Crystal record: YCoAl4 (Cmcm)

The starting structure is that of YNiGa4 (Cmcm), with Ni replaced by Co, and Ga replaced by Al.

VASP relaxed the atoms and the lattice in PBE, with PBE PAW potentials (Al, Co, Y_sv), a 520 eV cutoff, Gaussian smearing of 0.1 eV and 7×7×4 k-points along the computed cell's own vectors. The spins are collinear and spin–orbit coupling is left out, so no moment has an orbital part. An atom's moment is the part within a sphere round it, so the atoms' moments needn't add up to the cell's.

Computing times, on virtual CPUs of a shared server
Method | k-points | Work | Runs | Total CPU time
PBE (VASP) | 7×7×4 | 1 cell of 12 atoms, relaxed | 5 | 3.5 h
A total includes any relaxation, mostly from another method's geometry, and further runs for band edges, spin states, other properties or references, whose cells and meshes can differ.

The PBE formation energy is against the pure elements, each relaxed by the same method, and has no fitted corrections. In a test on known compounds, such values lay typically 0.05 eV per atom from measured enthalpies, and over 0.18 in one case of ten. It doesn't show whether the crystal is stable against other compounds.

The crystal is orthorhombic (Cmcm). Its 12-atom cell in POSCAR format:
YCoAl4
1.0
2.0324 -7.7678 0
2.0324 7.7678 0
0 0 6.5549
Al Co Y
8 2 2
Direct
0.5 0.5 0
0.5 0.5 0.5
0.0775 0.9225 0.75
0.9225 0.0775 0.25
0.6903 0.3097 0.9468
0.3097 0.6903 0.0532
0.6903 0.3097 0.5532
0.3097 0.6903 0.4468
0.2257 0.7743 0.75
0.7743 0.2257 0.25
0.8806 0.1194 0.75
0.1194 0.8806 0.25

Spin moments in μB, in the same order of atoms:
PBE: 0.00 0.00 0.00 0.00 0.00 0.00 0.00 0.00 0.00 0.00 0.00 0.00

Net spin moment of the 12-atom cell: PBE gives 0.00 μB
Formation energy: PBE gives −0.513 eV/atom
Volume: PBE gives 17.25 Å³ per atom

In PBE the state given has no atom with a moment of 0.1 μB or more, and no gap or one of under 0.1 eV. Its spins started with sizes of 2.5 μB on Co. The crystal was first relaxed from a start with parallel spins, and two other patterns of signs were then tried at that geometry. Both ended with much the same moments as the first. An order that wasn't tried may lie lower. The relaxation kept the symmetry of the atoms and their starting spins. Any distortions of under 0.02 Å were then averaged out.